Relaxed structures: CaLa2SbN

One point defect at a time was put into CaLa2SbN: Ca vacancy; La vacancy; O interstitial. The perfect cell has 30 atoms. Its lattice was held, and the atoms relaxed.

CaLa2SbN (P4/mmm), relaxed in PBEsol:
{"group": "P4/mmm", "cell": {"a": 5.006, "c": 4.85}, "sites": [["Ca", "1a", 0, 0, 0], ["La", "2e", 0, 0.5, 0.5], ["N", "1b", 0, 0, 0.5], ["Sb", "1c", 0.5, 0.5, 0]]}

A neutral Ca vacancy in CaLa2SbN (P4/mmm), 30-atom cell, relaxed in r2SCAN:
{"group": "C2/m", "cell": {"a": 14.113, "b": 10.13, "c": 11.055, "beta": 106.86}, "sites": [["Ca", "2b", 0, 0.5, 0], ["Ca", "4i", 0.1563, 0.5, 0.6633], ["Ca", "4i", 0.1576, 0, 0.6558], ["La", "4f", 0.25, 0.25, 0.5], ["La", "4i", 0.0865, 0.5, 0.3305], ["La", "4i", 0.0901, 0, 0.3089], ["La", "4i", 0.2412, 0, 0.0068], ["La", "8j", 0.0762, 0.2427, 0.8466], ["N", "4i", 0.0831, 0.5, 0.8348], ["N", "4i", 0.0865, 0, 0.8202], ["N", "4i", 0.2494, 0, 0.4938], ["Sb", "4h", 0, 0.2482, 0.5], ["Sb", "8j", 0.1764, 0.2604, 0.1709]]}

A neutral Ca vacancy in CaLa2SbN (P4/mmm), 30-atom cell, relaxed in PBEsol:
{"group": "C2/m", "cell": {"a": 13.94, "b": 10.012, "c": 10.915, "beta": 106.79}, "sites": [["Ca", "2b", 0, 0.5, 0], ["Ca", "4i", 0.1564, 0.5, 0.6628], ["Ca", "4i", 0.1577, 0, 0.6549], ["La", "4f", 0.25, 0.25, 0.5], ["La", "4i", 0.0868, 0.5, 0.3306], ["La", "4i", 0.0901, 0, 0.3089], ["La", "4i", 0.2412, 0, 0.0062], ["La", "8j", 0.0765, 0.2436, 0.8458], ["N", "4i", 0.0839, 0.5, 0.8352], ["N", "4i", 0.0866, 0, 0.8199], ["N", "4i", 0.2487, 0, 0.4934], ["Sb", "4h", 0, 0.2483, 0.5], ["Sb", "8j", 0.1762, 0.2606, 0.1705]]}

A neutral La vacancy in CaLa2SbN (P4/mmm), 30-atom cell, relaxed in r2SCAN:
{"group": "C2/m", "cell": {"a": 14.113, "b": 10.13, "c": 11.055, "beta": 106.86}, "sites": [["Ca", "4e", 0.25, 0.25, 0], ["Ca", "8j", 0.0847, 0.2747, 0.3382], ["La", "2c", 0, 0, 0.5], ["La", "4g", 0, 0.256, 0], ["La", "4i", 0.153, 0, 0.1614], ["La", "4i", 0.1835, 0.5, 0.1689], ["La", "8j", 0.1601, 0.2803, 0.6606], ["N", "4h", 0, 0.2375, 0.5], ["N", "8j", 0.173, 0.2502, 0.1749], ["Sb", "4i", 0.0824, 0, 0.8319], ["Sb", "4i", 0.0838, 0.5, 0.8433], ["Sb", "4i", 0.2427, 0, 0.5034]]}

A neutral La vacancy in CaLa2SbN (P4/mmm), 30-atom cell, relaxed in PBEsol:
{"group": "C2/m", "cell": {"a": 13.94, "b": 10.012, "c": 10.915, "beta": 106.79}, "sites": [["Ca", "4e", 0.25, 0.25, 0], ["Ca", "8j", 0.0842, 0.2746, 0.3381], ["La", "2c", 0, 0, 0.5], ["La", "4g", 0, 0.2551, 0], ["La", "4i", 0.1529, 0, 0.1619], ["La", "4i", 0.1819, 0.5, 0.1682], ["La", "8j", 0.161, 0.278, 0.6613], ["N", "4h", 0, 0.2373, 0.5], ["N", "8j", 0.1726, 0.2499, 0.1753], ["Sb", "4i", 0.0831, 0, 0.8319], ["Sb", "4i", 0.0846, 0.5, 0.8436], ["Sb", "4i", 0.2422, 0, 0.5025]]}

A neutral O interstitial in CaLa2SbN (P4/mmm), 30-atom cell, relaxed in r2SCAN:
{"group": "C2/m", "cell": {"a": 14.113, "b": 10.13, "c": 11.055, "beta": 106.86}, "sites": [["Ca", "4f", 0.25, 0.25, 0.5], ["Ca", "8j", 0.0763, 0.2534, 0.83], ["La", "2a", 0, 0, 0], ["La", "2b", 0, 0.5, 0], ["La", "4h", 0, 0.2594, 0.5], ["La", "4i", 0.1604, 0, 0.6702], ["La", "4i", 0.1614, 0.5, 0.6602], ["La", "8j", 0.1721, 0.2445, 0.1607], ["N", "4g", 0, 0.2477, 0], ["N", "8j", 0.1643, 0.2502, 0.6669], ["O", "2d", 0, 0.5, 0.5], ["Sb", "4i", 0.087, 0, 0.3362], ["Sb", "4i", 0.0993, 0.5, 0.3104], ["Sb", "4i", 0.2474, 0.5, 0.9991]]}

A neutral O interstitial in CaLa2SbN (P4/mmm), 30-atom cell, relaxed in PBEsol:
{"group": "C2/m", "cell": {"a": 13.94, "b": 10.012, "c": 10.915, "beta": 106.79}, "sites": [["Ca", "4f", 0.25, 0.25, 0.5], ["Ca", "8j", 0.078, 0.253, 0.8308], ["La", "2a", 0, 0, 0], ["La", "2b", 0, 0.5, 0], ["La", "4h", 0, 0.2575, 0.5], ["La", "4i", 0.1614, 0, 0.6693], ["La", "4i", 0.1623, 0.5, 0.6614], ["La", "8j", 0.1708, 0.245, 0.1618], ["N", "4g", 0, 0.2482, 0], ["N", "8j", 0.1652, 0.2497, 0.667], ["O", "2d", 0, 0.5, 0.5], ["Sb", "4i", 0.0862, 0, 0.3356], ["Sb", "4i", 0.0974, 0.5, 0.3124], ["Sb", "4i", 0.2482, 0.5, 0.9996]]}
